Relaxed structures: Ti4AgCu3Al4

One point defect at a time was put into Ti4AgCu3Al4: Al-on-Ti antisite (next to 1 Ag, 5 Al, 6 Cu and 4 Ti); Cu vacancy (site 2 of 2). The perfect cell has 36 atoms. Its lattice was held, and the atoms relaxed.

Ti4AgCu3Al4 (Amm2), spin-polarized, relaxed in r2SCAN:
{"group": "Amm2", "cell": {"a": 8.14, "b": 5.098, "c": 8.715}, "sites": [["Ag", "2a", 0, 0, 0.8341], ["Al", "4c", 0.2689, 0, 0.9989], ["Al", "4d", 0, 0.2446, 0.5884], ["Cu", "2b", 0.5, 0, 0.1728], ["Cu", "4e", 0.5, 0.2395, 0.4119], ["Ti", "4c", 0.1979, 0, 0.3351], ["Ti", "4c", 0.3241, 0, 0.6623]]}

Ti4AgCu3Al4 (Amm2), spin-polarized, relaxed in PBEsol:
{"group": "Amm2", "cell": {"a": 8.071, "b": 5.077, "c": 8.66}, "sites": [["Ag", "2a", 0, 0, 0.1651], ["Al", "4c", 0.2684, 0, 0.0016], ["Al", "4d", 0, 0.2439, 0.4104], ["Cu", "2b", 0.5, 0, 0.8273], ["Cu", "4e", 0.5, 0.239, 0.5883], ["Ti", "4c", 0.201, 0, 0.6654], ["Ti", "4c", 0.325, 0, 0.3381]]}

Ti4AgCu3Al4 (Amm2), spin-polarized, relaxed in r2SCAN+D3(BJ):
{"group": "Amm2", "cell": {"a": 8.082, "b": 5.063, "c": 8.659}, "sites": [["Ag", "2a", 0, 0, 0.166], ["Al", "4c", 0.2686, 0, 0.001], ["Al", "4d", 0, 0.2445, 0.4117], ["Cu", "2b", 0.5, 0, 0.8272], ["Cu", "4e", 0.5, 0.2396, 0.5881], ["Ti", "4c", 0.1977, 0, 0.665], ["Ti", "4c", 0.3241, 0, 0.3376]]}

A neutral Al-on-Ti antisite (next to 1 Ag, 5 Al, 6 Cu and 4 Ti) in Ti4AgCu3Al4 (Amm2), 36-atom cell, spin-polarized, relaxed in r2SCAN:
36
Lattice="8.1398 0 0 0 0 8.7152 0 -7.6474 -4.3576" pbc="T T T"
Cu 4.063 -6.317 -3.579
Cu 4.05 -5.091 -1.513
Ti 2.623 -2.547 -1.418
Ti 5.491 -2.544 -1.411
Al 8.129 -6.394 -0.758
Al 8.134 -3.798 -0.773
Al 2.172 -5.068 0.021
Al 5.937 -5.099 0.006
Al 5.951 0 0.013
Cu 4.048 -6.435 0.76
Cu 4.061 -3.776 0.759
Cu 4.063 -1.331 0.778
Ag 8.132 -5.103 1.448
Ti 1.594 -2.559 1.433
Ti 6.547 -2.54 1.445
Ag 0.043 0 1.457
Cu 4.05 -2.556 2.844
Ti 2.623 -5.101 2.94
Ti 5.491 -5.104 2.947
Al 2.739 0 2.925
Ti 5.608 0 2.937
Al 0.002 -6.344 3.595
Al 8.134 -3.85 3.584
Al 8.129 -1.253 3.6
Al 2.172 -2.579 4.379
Al 5.937 -2.549 4.364
Cu 4.061 -3.871 5.117
Cu 4.048 -1.212 5.117
Ti 1.594 -5.089 5.791
Ti 6.547 -5.108 5.802
Ag 8.132 -2.544 5.806
Ti 1.605 0 5.817
Ti 6.547 0 5.782
Cu 4.075 0 7.213
Al 0.002 -1.303 7.952
Al 2.189 0 8.686

A neutral Al-on-Ti antisite (next to 1 Ag, 5 Al, 6 Cu and 4 Ti) in Ti4AgCu3Al4 (Amm2), 36-atom cell, spin-polarized, relaxed in PBEsol:
36
Lattice="8.071 0 0 0 0 8.6598 0 -7.6158 -4.3299" pbc="T T T"
Cu 4.034 -6.289 -3.559
Ti 6.483 -5.083 -2.889
Cu 4.013 -5.066 -1.501
Ti 2.604 -2.539 -1.396
Ti 5.427 -2.531 -1.401
Al 8.025 -6.369 -0.763
Al 8.065 -3.776 -0.778
Al 5.889 -5.08 0.011
Al 2.149 -5.03 0.041
Al 5.916 0 0.027
Cu 4.014 -6.408 0.763
Cu 4.038 -3.755 0.762
Cu 4.034 -1.327 0.77
Ag 8.063 -5.078 1.431
Ti 1.612 -2.525 1.43
Ti 6.483 -2.533 1.441
Ag 0.049 0 1.439
Cu 4.013 -2.55 2.829
Ti 2.604 -5.076 2.933
Ti 5.427 -5.085 2.929
Al 2.7 0 2.909
Ti 5.531 0 2.92
Al 0.003 -6.317 3.555
Al 8.065 -3.839 3.551
Al 8.025 -1.246 3.567
Al 5.889 -2.536 4.341
Al 2.149 -2.586 4.371
Cu 4.038 -3.861 5.092
Cu 4.014 -1.208 5.093
Ti 6.492 0 5.748
Ti 1.612 -5.091 5.76
Ag 8.063 -2.538 5.761
Ti 1.623 0 5.758
Cu 4.065 0 7.167
Al 0.003 -1.299 7.885
Al 2.172 0 8.602

A neutral Al-on-Ti antisite (next to 1 Ag, 5 Al, 6 Cu and 4 Ti) in Ti4AgCu3Al4 (Amm2), 36-atom cell, spin-polarized, relaxed in r2SCAN+D3(BJ):
36
Lattice="8.0822 0 0 0 0 8.6589 0 -7.5951 -4.3295" pbc="T T T"
Cu 4.035 -6.276 -3.555
Cu 4.022 -5.059 -1.503
Ti 2.604 -2.529 -1.409
Ti 5.452 -2.527 -1.403
Al 8.072 -6.351 -0.752
Al 8.077 -3.772 -0.768
Al 5.898 -5.064 0.006
Al 2.156 -5.035 0.02
Al 5.912 0 0.011
Cu 4.02 -6.391 0.753
Cu 4.033 -3.751 0.755
Cu 4.035 -1.32 0.774
Ag 8.075 -5.068 1.44
Ti 1.582 -2.539 1.425
Ti 6.503 -2.523 1.436
Ag 0.042 0 1.449
Cu 4.022 -2.536 2.826
Ti 2.604 -5.066 2.92
Ti 5.452 -5.068 2.926
Al 2.708 0 2.906
Ti 5.564 0 2.916
Al 0.002 -6.3 3.571
Al 8.077 -3.824 3.562
Al 8.072 -1.244 3.577
Al 2.156 -2.56 4.349
Al 5.898 -2.531 4.335
Cu 4.033 -3.844 5.084
Cu 4.02 -1.204 5.083
Ti 6.503 0 5.747
Ti 1.582 -5.056 5.755
Ti 6.503 -5.073 5.765
Ag 8.075 -2.528 5.769
Ti 1.594 0 5.778
Cu 4.046 0 7.167
Al 0.002 -1.295 7.901
Al 2.172 0 8.63

A neutral Cu vacancy (site 2 of 2) in Ti4AgCu3Al4 (Amm2), 36-atom cell, spin-polarized, relaxed in r2SCAN:
{"group": "Amm2", "cell": {"a": 8.14, "b": 15.295, "c": 8.715}, "sites": [["Ag", "2a", 0, 0, 0.1621], ["Ag", "4d", 0, 0.1673, 0.6657], ["Al", "4c", 0.2809, 0, 0.9862], ["Al", "4d", 0, 0.0813, 0.4098], ["Al", "4d", 0, 0.0845, 0.9105], ["Al", "4d", 0, 0.2482, 0.9119], ["Al", "8f", 0.2697, 0.165, 0.5031], ["Cu", "4e", 0.5, 0.0785, 0.6012], ["Cu", "4e", 0.5, 0.0873, 0.0928], ["Cu", "4e", 0.5, 0.1678, 0.3291], ["Cu", "4e", 0.5, 0.2472, 0.0885], ["Ti", "4c", 0.1958, 0, 0.6619], ["Ti", "4c", 0.325, 0, 0.3374], ["Ti", "8f", 0.2002, 0.1656, 0.1642], ["Ti", "8f", 0.3236, 0.1703, 0.8377]]}

A neutral Cu vacancy (site 2 of 2) in Ti4AgCu3Al4 (Amm2), 36-atom cell, spin-polarized, relaxed in PBEsol:
{"group": "Amm2", "cell": {"a": 8.071, "b": 15.232, "c": 8.66}, "sites": [["Ag", "2a", 0, 0, 0.1597], ["Ag", "4d", 0, 0.1675, 0.6647], ["Al", "4c", 0.2841, 0, 0.9796], ["Al", "4d", 0, 0.081, 0.4084], ["Al", "4d", 0, 0.0845, 0.9084], ["Al", "4d", 0, 0.248, 0.911], ["Al", "8f", 0.2699, 0.164, 0.5045], ["Cu", "4e", 0.5, 0.0782, 0.6089], ["Cu", "4e", 0.5, 0.0874, 0.0942], ["Cu", "4e", 0.5, 0.168, 0.3293], ["Cu", "4e", 0.5, 0.2471, 0.0885], ["Ti", "4c", 0.1991, 0, 0.6613], ["Ti", "4c", 0.3256, 0, 0.3351], ["Ti", "8f", 0.2027, 0.1653, 0.1649], ["Ti", "8f", 0.3238, 0.1714, 0.8391]]}

A neutral Cu vacancy (site 2 of 2) in Ti4AgCu3Al4 (Amm2), 36-atom cell, spin-polarized, relaxed in r2SCAN+D3(BJ):
{"group": "Amm2", "cell": {"a": 8.082, "b": 15.19, "c": 8.659}, "sites": [["Ag", "2a", 0, 0, 0.162], ["Ag", "4d", 0, 0.1673, 0.6657], ["Al", "4c", 0.2812, 0, 0.9852], ["Al", "4d", 0, 0.0813, 0.4099], ["Al", "4d", 0, 0.0845, 0.9105], ["Al", "4d", 0, 0.2482, 0.9119], ["Al", "8f", 0.2695, 0.1649, 0.5031], ["Cu", "4e", 0.5, 0.0785, 0.6026], ["Cu", "4e", 0.5, 0.0873, 0.0924], ["Cu", "4e", 0.5, 0.1675, 0.3292], ["Cu", "4e", 0.5, 0.2473, 0.0886], ["Ti", "4c", 0.196, 0, 0.6621], ["Ti", "4c", 0.325, 0, 0.3371], ["Ti", "8f", 0.1999, 0.1655, 0.1643], ["Ti", "8f", 0.3237, 0.1702, 0.8377]]}
